YPd3Al2 (P6/mmm)

YPd3Al2 was derived from YCu3Al2 (P6/mmm) by replacing Cu by Pd.

Method
The geometry is from r2SCAN (our DFT code, 500 eV cutoff) under symmetry constraints. Values from the hybrid HSE06 (our DFT code) follow a separate relaxation.

Computing times, on virtual CPUs of a shared AMD EPYC server
Method | k-points | One run
r2SCAN (our DFT code) | 9×9×10 | 30 s on 1 CPU
r2SCAN (VASP) | 9×9×10 | not given
r2SCAN+SOC (our DFT code) | 9×9×10 | 88 s on 1 CPU
HSE06 (our DFT code) | 7×7×8 | 41 s on 4 CPUs
PBEsol+DMFT (w2dynamics) | 14×10×10 | not given
One run is the wall time to compute the 6-atom cell from scratch, at fixed geometry with those k-points, plus any analysis of its bands, orbitals and charges, which differs between methods. DMFT's k-points and times are for primitive cells, which can have fewer atoms, and one run covers its bands and all the iterations of its loop.

A machine-learned potential finds that this structure, once disturbed, distorts and gains at least 23 meV per atom. The plasma energy is the unscreened one, from the bands' slopes on the Fermi surface, which was sampled on a fine grid of its own, and not on the k-mesh. It is not the plasmon's energy, which is shifted by transitions between bands. Among metals that have been measured, Drude fits to optical data mostly come within 10% of such values for simple and noble metals. They are up to about 40% lower for transition metals and their compounds, and lower still for strongly correlated ones. The mean over directions is a root mean square, and can be far from the value in any one direction: here the values in the basal plane and along c differ by a factor of up to 2.0. The product ρλ of resistivity and mean free path follows from the Fermi surface alone, which was sampled on a fine grid of its own, and not on the k-mesh. It assumes one mean free path λ for all electrons, and gives neither ρ nor λ by itself. The smaller it is, the less resistivity a thin film's or wire's surfaces add. As a guide to real films it is rough: among metals that have been measured, fits to resistivity against thickness match it for some, and are larger for most, at times tenfold. The mean over directions is a harmonic one, and can be far from the value in any one direction: here the values in the basal plane and along c differ by a factor of up to 2.7. HSE06 tends to make a metal's bands too wide and its moments too large, so a GGA is often nearer to measurement.

Structure
The crystal is hexagonal (P6/mmm). Its primitive cell in extended XYZ format, in Å:
6
Lattice="5.5307 0 0 -2.7654 4.7897 0 0 0 3.9397" pbc="T T T"
Al 0 3.193 0
Al 2.765 1.597 0
Pd 2.765 0 1.97
Pd 1.383 2.395 1.97
Pd -1.383 2.395 1.97
Y 0 0 0

Properties
Formation energy (eV/atom): r2SCAN gives −0.911, HSE06 gives −1.042
Volume per atom (Å³): r2SCAN gives 17.39, HSE06 gives 17.48
Drude plasma energy (mean over directions), in eV: r2SCAN gives 5.63
Resistivity times mean free path, ρλ (mean over directions), in 10⁻¹⁶ Ω m²: r2SCAN gives 11.5

It has no band gap in r2SCAN. It has none in HSE06 either. Dynamical mean-field theory (PBEsol+DMFT in w2dynamics; U = 5.1 eV and J = 0.7 eV on Pd d) describes the paramagnet at 600 K. Such results depend on U and J. The paramagnet is a Fermi liquid. It has a mass enhancement of 1.0 and no large unscreened d moment.

Stability
At 0 K, PBEsol in our DFT code finds it unstable, with imaginary vibration at the zone centre (down to 45i cm⁻¹).